Relaxed structures: HfTi2N3

Films of HfTi2N3 with (110) faces were cut to different thicknesses. Each has the bulk's composition, and bare surfaces. Indices refer to the conventional cell of the ordered crystal (I4/mmm). On the cubic axes of the simpler crystal in which Ti and Hf aren't told apart, (110) is of the type {100}. The in-plane lattice was held at the bulk's, and all atoms relaxed.

The (110) surface of HfTi2N3 (I4/mmm), 4.4 Å film, relaxed in PBE (Quantum ESPRESSO):
12
Lattice="4.3682 0 0 -2.1841 6.5698 0 0 0 15.1833" pbc="T T F"
N 2.184 2.213 6.43
N 0 4.357 6.43
Hf 2.184 0 6.515
N 0 0 6.553
Ti 0 2.292 6.647
Ti 2.184 4.277 6.647
Ti 2.184 2.292 8.536
Ti 0 4.277 8.536
N 2.184 0 8.631
Hf 0 0 8.668
N 0 2.213 8.753
N 2.184 4.357 8.753

The (110) surface of HfTi2N3 (I4/mmm), 6.5 Å film, relaxed in PBE (Quantum ESPRESSO):
18
Lattice="4.3682 0 0 -2.1841 6.5698 0 0 0 17.3667" pbc="T T F"
N 0 0 6.391
Hf 2.184 0 6.547
N 2.184 2.221 6.46
N 0 4.349 6.46
Ti 0 2.281 6.69
Ti 2.184 4.289 6.69
Hf 0 0 8.683
N 2.184 0 8.683
N 0 2.198 8.683
Ti 2.184 2.272 8.683
Ti 0 4.298 8.683
N 2.184 4.372 8.683
Ti 0 2.281 10.677
Ti 2.184 4.289 10.677
Hf 2.184 0 10.82
N 2.184 2.221 10.907
N 0 4.349 10.907
N 0 0 10.975

The (110) surface of HfTi2N3 (I4/mmm), 8.7 Å film, relaxed in PBE (Quantum ESPRESSO):
24
Lattice="4.3682 0 0 -2.1841 6.5698 0 0 0 19.55" pbc="T T F"
N 0 0 6.413
Hf 2.184 0 6.522
N 2.184 2.225 6.497
N 0 4.345 6.497
Ti 0 2.281 6.683
Ti 2.184 4.288 6.683
N 2.184 0 8.611
Hf 0 0 8.695
N 0 2.201 8.7
Ti 2.184 2.281 8.713
Ti 0 4.289 8.713
N 2.184 4.369 8.7
Ti 0 2.281 10.837
Ti 2.184 4.289 10.837
N 0 0 10.939
Hf 2.184 0 10.855
N 2.184 2.201 10.85
N 0 4.369 10.85
Ti 2.184 2.281 12.867
Ti 0 4.288 12.867
Hf 0 0 13.028
N 2.184 0 13.137
N 0 2.225 13.053
N 2.184 4.345 13.053
